Relaxed structures from a DFT study of interstitial Pd in Y2O3 (Ia-3)

They can include metastable forms and reference structures, such as a clean host or a free molecule. Learned potentials proposed many of the starting structures, and made any amorphous part.

A periodic cell (O48PdY32), relaxed in HSE06:
81
Lattice="0 0 -10.6087 0 10.6087 0 10.6087 0 0" pbc="T T T"
Y 2.625 2.975 -10.593
O 3.861 1.387 -9.587
O 6.777 3.922 -9.567
O 1.482 6.616 -9.588
O 9.045 9.207 -9.582
O 1.306 9.335 -9.35
O 9.511 1.52 -9.247
O 1.028 3.812 -9.218
O 6.328 6.78 -9.234
O 4.273 9.107 -9.242
O 6.662 1.038 -9.126
O 3.917 4.249 -9.117
O 9.192 6.305 -9.141
Y 5.315 2.67 -8.31
Y 10.556 7.868 -8.322
Y 3.247 -0.001 -7.959
Y 8.277 0.002 -7.957
Y 2.308 5.305 -7.957
Y 7.577 5.304 -7.958
Pd 0.691 10.607 -7.954
Y 10.552 2.741 -7.595
Y 5.315 7.938 -7.604
O 9.192 4.307 -6.771
O 3.918 6.359 -6.798
O 6.663 9.57 -6.792
O 4.269 1.503 -6.673
O 6.325 3.83 -6.68
O 1.026 6.797 -6.697
O 9.51 9.088 -6.669
O 1.3 1.278 -6.562
O 9.045 1.401 -6.331
O 1.484 3.993 -6.329
O 6.78 6.687 -6.349
O 3.861 9.223 -6.329
Y 5.316 0.009 -5.278
Y 7.93 3.017 -5.294
Y 5.283 5.322 -5.296
Y 10.601 5.323 -5.293
Y 2.625 7.633 -5.325
Y 7.937 8.301 -5.3
Y 10.543 0.044 -5.212
Y 2.637 2.354 -5.249
O 9.095 6.686 -4.259
O 1.463 9.25 -4.281
O 6.781 1.394 -4.24
O 3.817 3.95 -4.24
O 9.554 3.817 -3.922
O 4.234 6.81 -3.934
O 6.33 9.125 -3.923
O 3.923 1.063 -3.804
O 1.042 1.501 -3.85
O 6.666 4.273 -3.807
O 1.369 6.363 -3.815
O 9.195 9.559 -3.788
Y 5.293 2.666 -2.983
Y 10.59 7.952 -3.012
Y 2.296 0.002 -2.652
Y 2.978 5.302 -2.655
Y 8.293 5.307 -2.654
Y 7.585 10.608 -2.652
Y 10.594 2.66 -2.295
Y 5.297 7.942 -2.322
O 9.196 1.052 -1.519
O 1.368 4.25 -1.489
O 6.666 6.334 -1.498
O 1.044 9.106 -1.455
O 3.922 9.543 -1.504
O 6.333 1.486 -1.383
O 4.235 3.802 -1.37
O 9.556 6.791 -1.384
O 3.814 6.659 -1.07
O 6.781 9.217 -1.064
O 1.46 1.359 -1.023
O 9.093 3.924 -1.049
Y 2.639 8.256 -0.055
Y 10.543 10.564 -0.092
Y 7.939 2.31 -0.002
Y 5.281 5.292 -0.009
Y 10.597 5.285 -0.01
Y 7.931 7.592 -0.016
Y 5.314 10.601 -0.032

A periodic cell (O48PdY32, charge -1, net moment 1 μB), relaxed in HSE06:
81
Lattice="0 0 -10.6087 0 10.6087 0 10.6087 0 0" pbc="T T T"
Y 2.593 3.018 -10.58
Y 7.963 7.636 -10.592
O 4.032 1.518 -9.807
O 6.826 3.976 -9.585
O 1.5 6.725 -9.564
O 9.134 9.259 -9.565
O 9.522 1.526 -9.249
O 0.974 3.941 -9.23
O 6.336 6.836 -9.219
O 4.227 9.23 -9.191
O 1.365 9.56 -9.196
O 6.726 1.067 -9.138
O 3.912 4.296 -9.132
O 9.235 6.4 -9.105
Y 2.846 0.344 -8.389
Y 5.347 2.699 -8.358
Y 0.036 8.002 -8.282
Y 8.313 0.016 -7.977
Y 2.284 5.308 -7.965
Y 7.623 5.344 -7.958
Y 0.041 2.635 -7.676
Y 5.268 7.991 -7.567
O 1.336 1.023 -6.78
O 4.278 1.567 -6.785
O 9.232 4.267 -6.817
O 3.908 6.29 -6.789
O 6.701 9.591 -6.828
O 6.381 3.837 -6.705
O 1.018 6.752 -6.676
O 9.549 9.131 -6.672
O 9.112 1.391 -6.36
O 1.488 3.907 -6.354
O 6.785 6.699 -6.348
Pd 2.51 10.049 -6.026
O 4.18 8.877 -5.825
Y 5.354 0.046 -5.331
Y 10.525 0.019 -5.257
Y 2.678 2.309 -5.326
Y 7.968 3.012 -5.327
Y 5.314 5.282 -5.313
Y 10.586 5.277 -5.319
Y 7.947 8.304 -5.308
Y 2.646 7.427 -5.221
O 6.836 1.399 -4.26
O 3.821 3.907 -4.264
O 9.107 6.68 -4.264
O 1.457 9.132 -4.144
O 1.044 1.496 -3.941
O 9.554 3.811 -3.935
O 4.292 6.684 -3.858
O 6.409 9.145 -3.908
O 3.967 1.081 -3.803
O 6.695 4.264 -3.823
O 1.354 6.265 -3.769
O 9.227 9.55 -3.795
Y 5.321 2.661 -2.984
Y 10.601 7.945 -2.974
Y 7.633 0.012 -2.657
Y 8.294 5.315 -2.653
Y 2.332 10.605 -2.671
Y 3.025 5.265 -2.615
Y 0.017 2.674 -2.325
Y 5.318 7.963 -2.338
O 9.253 1.085 -1.514
O 1.372 4.274 -1.471
O 6.686 6.365 -1.49
O 3.954 9.562 -1.499
O 6.398 1.496 -1.401
O 4.284 3.838 -1.383
O 9.535 6.816 -1.372
O 1.055 9.129 -1.371
O 1.517 1.4 -1.129
O 9.127 3.956 -1.062
O 6.834 9.229 -1.064
O 3.819 6.699 -1.032
Y 0.034 0.068 -0.004
Y 7.975 2.339 -0.022
Y 5.299 5.335 0.001
Y 10.602 5.356 -0.003
Y 2.661 8.318 -0.01
Y 5.383 10.606 -0.023

A periodic cell (O48PdY32, charge -2), relaxed in HSE06:
81
Lattice="0 0 -10.6087 0 10.6087 0 10.6087 0 0" pbc="T T T"
Y 2.703 3.007 -10.6
Y 0.388 0.244 -10.501
Y 7.734 7.448 -10.487
Y 5.547 10.398 -10.43
O 6.827 3.891 -9.595
O 1.494 6.678 -9.565
O 3.827 1.348 -9.534
O 9.665 1.575 -9.218
O 1.075 3.808 -9.216
O 4.142 9.079 -9.191
O 3.919 4.233 -9.12
O 9.191 6.354 -9.085
O 6.186 6.504 -9.145
O 6.853 9.065 -9.127
O 1.412 9.566 -9.064
O 6.717 1.202 -9.048
Y 0.021 7.954 -8.351
Y 5.307 2.648 -8.297
Y 2.336 5.32 -7.95
Y 8.185 10.541 -8.002
Y 7.59 5.243 -7.936
Y 3.05 10.599 -7.922
Y 5.492 8.069 -7.706
Y 0.011 2.664 -7.568
O 1.416 1.063 -6.808
O 9.247 4.272 -6.765
O 3.932 6.323 -6.779
O 9.577 9.107 -6.759
O 4.287 1.497 -6.658
O 6.363 3.801 -6.664
O 1.058 6.822 -6.706
O 6.748 9.665 -6.571
O 9.149 1.395 -6.315
O 1.518 3.96 -6.323
O 6.85 6.695 -6.34
O 3.878 9.237 -6.325
Y 2.688 2.325 -5.307
Y 7.984 2.992 -5.284
Y 5.32 5.328 -5.319
Y 0.011 5.364 -5.296
Y 2.692 7.618 -5.33
Y 7.989 8.323 -5.285
Y 0.027 10.606 -5.343
Y 5.335 -0.001 -5.249
O 3.846 3.931 -4.256
O 1.528 9.239 -4.277
O 6.829 1.393 -4.223
O 9.152 6.712 -4.229
O 1.081 1.496 -3.981
O 9.598 3.856 -3.94
O 4.265 6.788 -3.944
O 6.369 9.104 -3.919
O 3.967 1.085 -3.801
O 6.707 4.258 -3.807
O 1.393 6.38 -3.802
O 9.278 9.576 -3.85
Y 5.356 2.631 -2.961
Y -0.001 8.019 -2.889
Y 3.005 5.31 -2.667
Y 2.402 10.597 -2.678
Y 7.68 0 -2.642
Y 8.336 5.314 -2.637
Y 0.06 2.695 -2.369
Y 5.317 7.944 -2.336
O 9.317 1.19 -1.596
O 1.406 4.31 -1.47
O 6.648 6.268 -1.488
O 4.01 9.532 -1.468
O 4.252 3.774 -1.398
O 9.589 6.722 -1.388
O 1.214 9.189 -1.388
O 6.407 1.432 -1.345
O 1.656 1.486 -1.202
O 6.809 9.126 -1.224
O 3.816 6.647 -1.058
O 9.149 3.942 -1.046
Y 8.029 2.279 -0.007
Y 5.29 5.208 -0.015
Y 10.605 5.302 0
Y 2.699 8.282 -0.013
Pd 8.817 9.707 -0.02

A periodic cell (O48PdY32, charge -3, net moment 1 μB), relaxed in HSE06:
81
Lattice="0 0 -10.6087 0 10.6087 0 10.6087 0 0" pbc="T T T"
Y 2.647 2.949 -10.505
Y 7.716 7.473 -10.478
Y 0.445 0.305 -10.439
Y 5.56 10.41 -10.425
O 3.998 1.345 -9.593
O 6.827 3.899 -9.598
O 1.494 6.693 -9.572
O 9.602 1.581 -9.214
O 1.024 3.928 -9.199
O 4.136 9.1 -9.199
O 3.906 4.223 -9.099
O 9.177 6.368 -9.092
O 6.166 6.502 -9.14
O 6.838 9.061 -9.119
O 1.419 9.511 -9.057
O 6.751 1.205 -9.046
Y 0.018 7.961 -8.354
Y 5.334 2.649 -8.306
Y 3.009 0.08 -8.002
Y 2.324 5.331 -7.95
Y 8.196 10.537 -8.02
Y 7.6 5.247 -7.936
Y 5.466 8.084 -7.707
Y 0.09 2.604 -7.623
O 9.262 4.261 -6.782
O 3.933 6.334 -6.774
O 1.429 1.013 -6.699
O 4.283 1.519 -6.673
O 6.378 3.808 -6.661
O 1.056 6.817 -6.7
O 9.574 9.097 -6.747
O 6.746 9.669 -6.574
O 9.165 1.384 -6.321
O 1.533 3.948 -6.323
O 6.843 6.696 -6.338
O 3.859 9.252 -6.335
Y 5.318 0.001 -5.271
Y 2.684 2.313 -5.297
Y 8.003 2.985 -5.304
Y 0.01 5.346 -5.31
Y 5.316 5.323 -5.319
Y 2.693 7.628 -5.333
Y 7.981 8.322 -5.29
Y 0.021 10.602 -5.323
O 1.518 9.225 -4.262
O 6.827 1.394 -4.236
O 3.849 3.928 -4.247
O 9.148 6.703 -4.242
O 1.071 1.495 -3.961
O 9.598 3.851 -3.942
O 4.262 6.783 -3.941
O 6.353 9.104 -3.927
O 3.967 1.08 -3.805
O 6.707 4.255 -3.809
O 1.392 6.364 -3.8
O 9.265 9.56 -3.835
Y 5.349 2.631 -2.955
Y 0.003 8.013 -2.89
Y 2.399 10.591 -2.672
Y 7.67 0 -2.647
Y 2.999 5.287 -2.648
Y 8.33 5.316 -2.641
Y 0.061 2.693 -2.362
Y 5.313 7.941 -2.336
O 9.309 1.192 -1.603
O 1.396 4.304 -1.454
O 6.638 6.263 -1.484
O 4.014 9.527 -1.477
O 6.414 1.43 -1.357
O 4.242 3.755 -1.385
O 9.571 6.737 -1.401
O 1.218 9.18 -1.388
O 1.665 1.484 -1.235
O 6.818 9.119 -1.235
O 9.141 3.951 -1.052
O 3.811 6.641 -1.056
Y 8.029 2.281 -0.012
Y 5.271 5.195 -0.013
Y 10.598 5.324 -0.003
Y 2.695 8.284 -0.008
Pd 8.885 9.703 -0.045

A periodic cell (O48PdY32, charge -4), relaxed in HSE06:
81
Lattice="0 0 -10.6087 0 10.6087 0 10.6087 0 0" pbc="T T T"
Y 7.702 7.494 -10.47
Y 0.463 0.337 -10.401
Y 2.61 2.924 -10.433
Y 5.564 10.416 -10.424
O 4.074 1.36 -9.64
O 6.826 3.905 -9.602
O 1.496 6.701 -9.574
O 9.569 1.578 -9.214
O 0.978 3.996 -9.186
O 4.132 9.119 -9.206
O 3.9 4.235 -9.098
O 9.165 6.382 -9.098
O 6.152 6.508 -9.14
O 6.825 9.063 -9.111
O 1.421 9.486 -9.059
O 6.765 1.208 -9.043
Y 0.024 7.967 -8.355
Y 5.338 2.651 -8.315
Y 2.977 0.161 -8.059
Y 8.199 10.533 -8.032
Y 2.312 5.326 -7.945
Y 7.6 5.254 -7.938
Y 0.175 2.545 -7.671
Y 5.445 8.098 -7.707
O 9.245 4.29 -6.772
O 3.929 6.328 -6.77
O 4.299 1.519 -6.681
O 6.38 3.813 -6.664
O 1.055 6.809 -6.695
O 9.572 9.087 -6.738
O 1.45 0.955 -6.624
O 6.751 9.669 -6.573
O 9.176 1.374 -6.324
O 1.532 3.933 -6.311
O 6.834 6.701 -6.338
O 3.877 9.227 -6.301
Y 2.686 2.297 -5.298
Y 8.02 2.983 -5.325
Y 0.006 5.327 -5.32
Y 5.315 5.32 -5.322
Y 2.693 7.625 -5.332
Y 7.978 8.319 -5.291
Y 0.014 10.603 -5.307
Y 5.311 10.603 -5.284
O 3.852 3.923 -4.251
O 1.513 9.215 -4.252
O 6.835 1.392 -4.243
O 9.144 6.695 -4.248
O 1.066 1.498 -3.944
O 9.595 3.847 -3.939
O 4.262 6.773 -3.937
O 6.35 9.099 -3.928
O 3.968 1.073 -3.805
O 6.711 4.257 -3.817
O 1.391 6.353 -3.796
O 9.257 9.545 -3.821
Y 5.351 2.63 -2.96
Y 0.008 8.004 -2.895
Y 2.392 10.592 -2.664
Y 7.664 0 -2.648
Y 3.001 5.271 -2.638
Y 8.325 5.318 -2.643
Y 0.063 2.696 -2.355
Y 5.31 7.94 -2.337
O 9.296 1.202 -1.614
O 6.634 6.266 -1.486
O 4.016 9.526 -1.483
O 6.42 1.429 -1.365
O 4.268 3.765 -1.403
O 1.385 4.309 -1.45
O 9.558 6.747 -1.411
O 1.228 9.161 -1.397
O 1.66 1.482 -1.238
O 6.815 9.119 -1.239
O 9.136 3.959 -1.054
O 3.809 6.642 -1.059
Pd 8.932 9.689 -0.069
Y 8.028 2.284 -0.011
Y 5.261 5.191 -0.016
Y 10.593 5.342 -0.006
Y 2.693 8.288 -0.002

A periodic cell (O48PdY32, charge +2), relaxed in HSE06:
81
Lattice="0 0 -10.6087 0 10.6087 0 10.6087 0 0" pbc="T T T"
Y 2.623 2.983 -10.598
Y 5.294 10.596 -10.603
O 3.8 1.362 -9.567
O 6.738 3.853 -9.617
O 1.461 6.692 -9.528
O 6.206 6.684 -9.332
O 8.94 9.143 -9.33
O 9.57 1.483 -9.218
O 1.013 3.833 -9.216
O 4.213 9.105 -9.247
O 6.681 1.036 -9.086
O 3.889 4.234 -9.134
O 1.358 9.59 -9.127
O 9.087 6.525 -8.951
Y 5.256 2.621 -8.318
Y 0.143 8.012 -8.206
Y 2.987 0.006 -7.956
Y 7.556 5.106 -8.012
Pd 7.949 7.946 -7.951
Y 8.342 0.176 -7.889
Y 2.302 5.276 -7.945
Y 5.146 7.878 -7.696
Y 0.032 2.661 -7.584
O 6.811 9.366 -6.95
O 1.399 1.048 -6.767
O 9.216 4.245 -6.815
O 3.931 6.301 -6.775
O 4.275 1.45 -6.686
O 6.327 3.799 -6.683
O 1.076 6.786 -6.655
O 6.959 6.749 -6.574
O 9.69 9.207 -6.572
O 3.828 9.199 -6.373
O 9.158 1.43 -6.284
O 1.489 3.92 -6.336
Y 2.666 2.298 -5.304
Y 7.956 3.005 -5.278
Y 5.283 5.264 -5.282
Y 10.604 5.296 -5.3
Y 2.652 7.603 -5.269
Y 5.272 10.589 -5.294
Y 0.042 0.042 -5.233
Y 8.053 8.331 -5.165
O 6.791 1.349 -4.294
O 3.847 3.919 -4.295
O 9.116 6.677 -4.229
O 1.523 9.231 -4.21
O 6.358 9.104 -3.952
O 1.097 1.532 -3.873
O 9.56 3.812 -3.909
O 4.267 6.769 -3.941
O 3.95 0.997 -3.839
O 6.682 4.251 -3.814
O 1.371 6.336 -3.808
O 9.25 9.561 -3.74
Y 5.302 2.626 -3.009
Y 0.031 7.944 -2.961
Y 2.974 5.275 -2.667
Y 2.315 0.008 -2.627
Y 7.593 0.009 -2.646
Y 8.305 5.274 -2.645
Y 10.597 2.658 -2.284
Y 5.259 7.946 -2.333
O 6.645 6.329 -1.553
O 9.215 1.032 -1.478
O 1.339 4.286 -1.453
O 3.918 9.554 -1.486
O 6.337 1.472 -1.383
O 4.19 3.749 -1.421
O 1.022 9.123 -1.352
O 9.541 6.787 -1.342
O 3.766 6.661 -1.084
O 6.783 9.214 -1.064
O 1.441 1.363 -0.999
O 9.106 3.932 -0.998
Y 5.246 5.238 -0.061
Y 7.845 7.558 -0.129
Y 0.005 0.017 -0.01
Y 7.941 2.278 -0.014
Y 0.015 5.303 0.001
Y 2.637 8.288 -0.025

A periodic cell (O48PdY32, charge +4), relaxed in DD-RSH-CAM:
81
Lattice="0 0 -10.6087 0 10.6087 0 10.6087 0 0" pbc="T T T"
O 3.828 1.385 -9.569
O 6.774 3.947 -9.611
O 1.487 6.673 -9.555
O 4.206 9.107 -9.256
O 8.866 9.127 -9.321
O 9.558 1.472 -9.241
O 1.067 3.81 -9.231
O 3.938 4.282 -9.158
O 1.36 9.598 -9.156
O 6.674 1.102 -9.121
O 6.609 7.05 -9.14
O 9.142 6.593 -8.863
Y 5.267 2.658 -8.319
Y 0.236 7.955 -8.263
Y 2.995 0.032 -7.977
Y 8.267 0.22 -7.96
Y 7.665 5.071 -7.967
Pd 7.966 7.951 -7.963
Y 2.328 5.261 -7.949
Y 5.088 7.946 -7.662
Y 0.057 2.634 -7.607
O 6.789 9.309 -7.063
O 1.385 1.01 -6.769
O 9.258 4.19 -6.806
O 3.963 6.303 -6.771
O 9.323 8.851 -6.786
O 4.256 1.482 -6.696
O 6.374 3.819 -6.685
O 1.117 6.793 -6.671
O 7.066 6.774 -6.606
O 1.496 3.908 -6.357
O 3.835 9.228 -6.372
O 9.158 1.345 -6.316
Y 5.226 0.037 -5.255
Y 2.651 2.303 -5.31
Y 7.979 2.98 -5.274
Y 5.258 5.211 -5.269
Y 0.019 5.289 -5.302
Y 2.673 7.595 -5.265
Y 0.054 0.051 -5.224
Y 7.962 8.25 -5.085
O 6.772 1.369 -4.295
O 3.842 3.909 -4.272
O 1.497 9.218 -4.254
O 9.124 6.658 -4.202
O 6.319 9.143 -3.961
O 1.048 1.466 -3.921
O 9.572 3.812 -3.921
O 4.297 6.755 -3.936
O 3.924 1.033 -3.839
O 6.698 4.241 -3.823
O 1.4 6.345 -3.825
O 9.244 9.542 -3.834
Y 5.313 2.635 -3.002
Y 0.047 7.937 -2.992
Y 7.611 0.04 -2.67
Y 3.004 5.297 -2.669
Y 8.322 5.252 -2.647
Y 2.319 10.604 -2.649
Y 0.01 2.657 -2.316
Y 5.276 7.964 -2.327
O 9.234 1.051 -1.495
O 1.399 4.26 -1.478
O 6.688 6.359 -1.484
O 3.924 9.556 -1.493
O 6.359 1.48 -1.397
O 4.276 3.827 -1.397
O 9.613 6.758 -1.357
O 1.026 9.145 -1.382
O 3.826 6.683 -1.064
O 6.808 9.243 -1.115
O 1.481 1.383 -1.046
O 9.161 3.923 -1.023
Y 7.97 7.651 -0.234
Y 0.066 0.082 -0.05
Y 5.27 5.241 -0.094
Y 0.097 5.255 -0.063
Y 2.65 8.306 -0.053
Y 5.304 0.003 -0.016
Y 7.952 2.312 -0.045
Y 2.672 2.989 -0.009

A periodic cell (O48PdY32, charge +3, net moment 1 μB), relaxed in DD-RSH-CAM:
81
Lattice="0 0 -10.6087 0 10.6087 0 10.6087 0 0" pbc="T T T"
Y 2.653 2.991 -10.603
Y 5.293 10.598 -10.606
O 3.81 1.374 -9.559
O 6.75 3.896 -9.602
O 1.46 6.679 -9.541
O 8.886 9.127 -9.318
O 9.556 1.472 -9.227
O 1.039 3.817 -9.218
O 6.4 6.836 -9.243
O 4.2 9.105 -9.239
O 6.667 1.072 -9.103
O 3.908 4.262 -9.136
O 1.352 9.594 -9.139
O 9.109 6.562 -8.893
Y 5.257 2.64 -8.314
Y 0.176 7.978 -8.244
Y 2.989 0.015 -7.958
Y 7.605 5.093 -7.978
Pd 7.949 7.945 -7.951
Y 8.292 0.19 -7.924
Y 2.3 5.267 -7.944
Y 5.113 7.913 -7.658
Y 0.032 2.643 -7.589
O 6.789 9.329 -7.009
O 1.38 1.021 -6.766
O 9.23 4.21 -6.798
O 3.937 6.297 -6.763
O 4.25 1.466 -6.684
O 6.342 3.811 -6.676
O 1.089 6.786 -6.662
O 9.497 9.056 -6.659
O 7.012 6.764 -6.584
O 3.828 9.212 -6.36
O 9.147 1.386 -6.3
O 1.479 3.908 -6.343
Y 0.021 0.006 -5.259
Y 5.239 0.017 -5.263
Y 2.637 2.291 -5.299
Y 7.959 2.99 -5.269
Y 5.257 5.228 -5.264
Y 10.604 5.293 -5.296
Y 2.656 7.588 -5.262
Y 7.988 8.296 -5.122
O 6.766 1.364 -4.279
O 3.831 3.906 -4.264
O 9.112 6.669 -4.209
O 1.49 9.209 -4.237
O 1.046 1.468 -3.906
O 9.556 3.814 -3.909
O 4.273 6.756 -3.926
O 6.324 9.129 -3.949
O 3.919 1.022 -3.832
O 6.682 4.242 -3.814
O 1.381 6.338 -3.81
O 9.234 9.548 -3.782
Y 5.299 2.636 -2.99
Y 0.025 7.938 -2.974
Y 7.592 0.02 -2.652
Y 2.992 5.291 -2.649
Y 8.306 5.262 -2.642
Y 2.297 10.6 -2.644
Y 10.598 2.647 -2.303
Y 5.263 7.953 -2.319
O 9.215 1.04 -1.479
O 1.37 4.26 -1.461
O 6.663 6.343 -1.512
O 3.908 9.553 -1.482
O 6.341 1.468 -1.384
O 4.244 3.814 -1.387
O 1.016 9.135 -1.367
O 9.573 6.761 -1.345
O 3.797 6.682 -1.056
O 6.785 9.222 -1.084
O 1.457 1.377 -1.029
O 9.131 3.918 -1.014
Y 7.909 7.595 -0.171
Y 0.032 0.054 -0.029
Y 7.938 2.292 -0.024
Y 0.05 5.265 -0.031
Y 5.268 5.277 -0.035
Y 2.633 8.303 -0.03

A periodic cell (O48PdY32, charge +2, net moment 2 μB), relaxed in DD-RSH-CAM:
81
Lattice="0 0 -10.6087 0 10.6087 0 10.6087 0 0" pbc="T T T"
Y 2.646 2.995 -10.607
Y 0.017 5.28 -10.605
Y 5.3 10.595 -10.6
O 3.814 1.376 -9.563
O 6.76 3.91 -9.579
O 1.495 6.677 -9.549
O 9.037 9.192 -9.457
O 9.548 1.491 -9.219
O 1.046 3.814 -9.213
O 6.442 6.857 -9.197
O 4.219 9.107 -9.226
O 6.674 1.066 -9.112
O 3.92 4.264 -9.129
O 1.375 9.573 -9.139
O 9.195 6.439 -9.039
Y 5.264 2.637 -8.31
Y 0.154 7.952 -8.294
Y 2.985 0.015 -7.961
Y 7.606 5.132 -7.958
Pd 7.949 7.946 -7.951
Y 8.291 0.15 -7.944
Y 2.304 5.267 -7.941
Y 0.025 2.645 -7.591
Y 5.135 7.939 -7.608
O 6.702 9.452 -6.863
O 1.369 1.018 -6.773
O 9.223 4.216 -6.79
O 3.913 6.318 -6.763
O 4.243 1.468 -6.689
O 6.35 3.791 -6.683
O 1.069 6.784 -6.676
O 9.455 9.034 -6.705
O 6.861 6.699 -6.445
O 3.794 9.214 -6.353
O 9.137 1.372 -6.323
O 1.475 3.907 -6.339
Y 5.272 0.002 -5.297
Y 2.643 2.287 -5.295
Y 7.958 2.982 -5.274
Y 5.294 5.269 -5.286
Y 10.598 5.296 -5.302
Y 2.64 7.586 -5.266
Y 0.006 10.6 -5.274
Y 7.942 8.288 -5.138
O 6.771 1.366 -4.27
O 3.829 3.911 -4.262
O 9.11 6.671 -4.221
O 1.472 9.208 -4.245
O 1.029 1.457 -3.916
O 9.56 3.81 -3.912
O 4.267 6.768 -3.922
O 6.321 9.134 -3.916
O 3.914 1.025 -3.831
O 6.686 4.24 -3.819
O 1.379 6.334 -3.816
O 9.217 9.544 -3.797
Y 5.293 2.639 -3.001
Y 0.018 7.936 -2.987
Y 8.308 5.261 -2.651
Y 7.589 0.021 -2.643
Y 2.998 5.289 -2.649
Y 2.291 10.602 -2.645
Y 10.605 2.643 -2.292
Y 5.271 7.955 -2.306
O 9.211 1.043 -1.474
O 1.375 4.257 -1.462
O 6.68 6.347 -1.497
O 3.91 9.557 -1.477
O 6.337 1.473 -1.381
O 4.26 3.825 -1.377
O 9.576 6.757 -1.377
O 1.021 9.123 -1.371
O 6.787 9.22 -1.072
O 1.46 1.371 -1.031
O 9.126 3.917 -1.023
O 3.817 6.683 -1.048
Y 7.955 7.603 -0.156
Y 10.603 0.013 -0.008
Y 7.94 2.3 -0.019
Y 5.283 5.291 -0.019
Y 2.648 8.305 -0.027

A periodic cell (O48PdY32, charge +1, net moment 1 μB), relaxed in DD-RSH-CAM:
81
Lattice="0 0 -10.6087 0 10.6087 0 10.6087 0 0" pbc="T T T"
Y 2.63 2.987 -10.604
Y 10.602 5.298 -10.596
Y 5.304 10.588 -10.595
Y 10.6 10.607 -10.607
O 3.812 1.363 -9.562
O 6.75 3.866 -9.587
O 1.477 6.687 -9.544
O 9.075 9.201 -9.467
O 6.241 6.697 -9.283
O 9.563 1.494 -9.215
O 1.03 3.828 -9.214
O 4.227 9.111 -9.227
O 6.689 1.04 -9.108
O 3.898 4.231 -9.131
O 9.16 6.4 -9.082
O 1.383 9.57 -9.133
Y 5.27 2.62 -8.316
Y 0.111 7.982 -8.267
Y 2.991 0.003 -7.953
Y 7.562 5.158 -7.983
Pd 7.949 7.946 -7.951
Y 8.335 0.124 -7.919
Y 2.298 5.279 -7.949
Y 0.019 2.663 -7.586
Y 5.178 7.909 -7.635
O 1.391 1.051 -6.771
O 9.209 4.242 -6.794
O 3.906 6.321 -6.769
O 6.737 9.492 -6.82
O 4.259 1.455 -6.688
O 6.334 3.789 -6.687
O 1.062 6.78 -6.675
O 9.656 9.194 -6.619
O 6.823 6.69 -6.435
O 3.811 9.204 -6.358
O 9.147 1.416 -6.315
O 1.477 3.919 -6.34
Y 0.023 0.021 -5.263
Y 2.658 2.295 -5.298
Y 7.955 2.997 -5.283
Y 5.298 5.284 -5.295
Y 10.594 5.303 -5.307
Y 2.639 7.596 -5.276
Y 5.296 10.593 -5.306
Y 7.995 8.325 -5.188
O 6.785 1.364 -4.267
O 3.835 3.913 -4.274
O 9.117 6.684 -4.236
O 1.497 9.224 -4.221
O 1.075 1.504 -3.889
O 9.559 3.817 -3.913
O 4.255 6.771 -3.929
O 6.348 9.118 -3.917
O 3.932 1.02 -3.832
O 6.685 4.244 -3.822
O 1.372 6.34 -3.817
O 9.229 9.556 -3.771
Y 5.296 2.632 -3.007
Y 0.017 7.948 -2.98
Y 2.983 5.278 -2.658
Y 8.307 5.276 -2.655
Y 2.305 0.004 -2.635
Y 7.591 0.006 -2.638
Y 10.602 2.65 -2.286
Y 5.272 7.943 -2.313
O 9.213 1.038 -1.472
O 1.357 4.263 -1.461
O 6.669 6.335 -1.522
O 3.916 9.552 -1.476
O 6.339 1.465 -1.38
O 4.213 3.778 -1.405
O 9.55 6.774 -1.376
O 1.034 9.12 -1.364
O 3.792 6.667 -1.072
O 6.78 9.207 -1.058
O 1.454 1.37 -1.02
O 9.113 3.919 -1.026
Y 7.902 7.566 -0.105
Y 7.943 2.285 -0.01
Y 5.266 5.261 -0.03
Y 2.65 8.295 -0.017

A periodic cell (O48PdY32), relaxed in DD-RSH-CAM:
81
Lattice="0 0 -10.6087 0 10.6087 0 10.6087 0 0" pbc="T T T"
Y 2.627 2.98 -10.592
O 3.867 1.387 -9.581
O 6.774 3.919 -9.562
O 1.474 6.62 -9.585
O 9.059 9.205 -9.582
O 1.297 9.33 -9.36
O 9.503 1.514 -9.241
O 1.03 3.817 -9.216
O 6.329 6.773 -9.229
O 4.27 9.117 -9.235
O 6.664 1.04 -9.131
O 3.912 4.249 -9.125
O 9.192 6.31 -9.146
Y 5.316 2.674 -8.317
Y 10.555 7.869 -8.323
Pd 0.716 -0.001 -7.955
Y 3.249 -0.001 -7.959
Y 8.282 -0.001 -7.958
Y 2.298 5.304 -7.957
Y 7.576 5.306 -7.957
Y 10.554 2.74 -7.592
Y 5.317 7.936 -7.598
O 9.191 4.299 -6.769
O 3.912 6.361 -6.791
O 6.663 9.57 -6.784
O 4.269 1.49 -6.681
O 6.33 3.835 -6.686
O 1.032 6.793 -6.699
O 9.504 9.097 -6.674
O 1.292 1.282 -6.552
O 6.773 6.69 -6.351
O 9.055 1.404 -6.334
O 1.473 3.991 -6.329
O 3.867 9.222 -6.336
Y 5.315 0.007 -5.27
Y 7.931 3.021 -5.293
Y 5.285 5.318 -5.298
Y 10.595 5.327 -5.298
Y 2.627 7.631 -5.321
Y 7.94 8.304 -5.306
Y 10.544 0.038 -5.215
Y 2.636 2.349 -5.248
O 9.099 6.69 -4.254
O 1.456 9.246 -4.278
O 6.775 1.396 -4.241
O 3.822 3.947 -4.235
O 9.553 3.825 -3.918
O 4.235 6.8 -3.932
O 6.335 9.129 -3.92
O 3.916 1.068 -3.81
O 1.038 1.492 -3.845
O 6.67 4.27 -3.815
O 1.373 6.363 -3.825
O 9.192 9.558 -3.794
Y 5.296 2.664 -2.989
Y 10.593 7.95 -3.018
Y 2.293 -0.001 -2.653
Y 7.579 0.001 -2.653
Y 2.984 5.306 -2.652
Y 8.296 5.304 -2.653
Y 10.591 2.659 -2.288
Y 5.294 7.945 -2.318
O 9.193 1.05 -1.511
O 1.373 4.246 -1.483
O 6.67 6.341 -1.491
O 1.038 9.118 -1.46
O 3.917 9.543 -1.495
O 6.334 1.479 -1.387
O 4.234 3.808 -1.375
O 9.552 6.785 -1.388
O 9.1 3.92 -1.051
O 3.823 6.661 -1.07
O 6.776 9.213 -1.067
O 1.458 1.364 -1.028
Y 2.635 8.259 -0.06
Y 10.546 10.574 -0.088
Y 7.939 2.305 -0.002
Y 5.286 5.289 -0.009
Y 10.597 5.284 -0.01
Y 7.931 7.589 -0.011
Y 5.317 10.601 -0.035
